Crystal record: Cs2ClI (R-3m)

Cs2ClI was derived from K2ClI (R-3m; itself made from KCl by substitution) by replacing K by Cs.

The geometry is from LDA (VASP, 450 eV cutoff) under symmetry constraints. Single-point runs followed with G0W0@PBEsol (VASP). Values from the machine-learned potential MACE-MPA-0 and r2SCAN (VASP) follow a separate relaxation.

Computing times, on virtual CPUs of a shared server
Method | k-points | One run
LDA (VASP) | 7×7×7 | not given
r2SCAN (VASP) | 7×7×7 | not given
HSE06@PBE (GPAW) | 4×4×4 | 5 min on 2 CPUs
G0W0@PBEsol (VASP) | 3×3×3 | not given
MACE-MPA-0 | n/a | under 1 s on 1 CPU
One run is the wall time to compute the 4-atom cell from scratch, at fixed geometry with those k-points, plus any analysis of its bands, orbitals and charges, which differs between methods.

The G0W0@PBEsol gap is rough, as its k-mesh is coarse. Spin-orbit coupling is left out of the properties listed below, though the crystal holds I. The formation energy's elemental references include the I2 molecule.

The crystal is trigonal (R-3m). Its primitive cell in extended XYZ format, in Å:
4
Lattice="2.4951 4.3216 0 -2.4951 4.3216 0 0 -2.881 8.2646" pbc="T T T"
Cl 0 0 0
Cs 0 5.762 1.815
Cs 0 0 6.45
I 0 2.881 4.132

Cs has 3 Cl at 3.41 and 3 I at 3.70 Å.

Band gap (eV): LDA gives 3.84, G0W0@PBEsol gives 6.36, r2SCAN gives 4.47
Formation energy (eV/atom): LDA gives −1.970, MACE-MPA-0 gives −1.864
Volume per atom (Å³): LDA gives 44.56, MACE-MPA-0 gives 51.10, r2SCAN gives 50.28
Mean static permittivity: LDA gives 5.4
Bulk modulus (GPa): LDA gives 16, MACE-MPA-0 gives 8
Harmonic-mean electron mass (m_e): LDA gives 0.340, r2SCAN gives 0.388
Harmonic-mean hole mass (m_e): LDA gives 1.46

In LDA the gap is direct; the valence edge is mainly I p; the conduction edge is mainly Cs s, I s and Cl s. RPBE in the program GPAW disagrees on the volume per atom, giving 57.43 Å³.

At 0 K, LDA finds no imaginary vibration at the zone centre.